Relaxed structures: ScPb2TaS6

In ScPb2TaS6, every Pb atom was replaced by Mg or Ge. Each began in the structure of ScPb2TaS6, and the atoms and the lattice relaxed within its symmetry.

ScMg2TaS6 (Fm-3m), unstable to distortion according to a learned potential, relaxed in PBEsol (GPAW):
{"group": "Fm-3m", "cell": {"a": 9.609}, "sites": [["Mg", "8c", 0.25, 0.25, 0.25], ["S", "24e", 0, 0, 0.253], ["Sc", "4a", 0, 0, 0], ["Ta", "4b", 0, 0, 0.5]]}

ScGe2TaS6 (Fm-3m), unstable to distortion according to a learned potential, relaxed in PBEsol (GPAW):
{"group": "Fm-3m", "cell": {"a": 9.583}, "sites": [["Ge", "8c", 0.25, 0.25, 0.25], ["S", "24e", 0, 0, 0.2531], ["Sc", "4a", 0, 0, 0], ["Ta", "4b", 0, 0, 0.5]]}
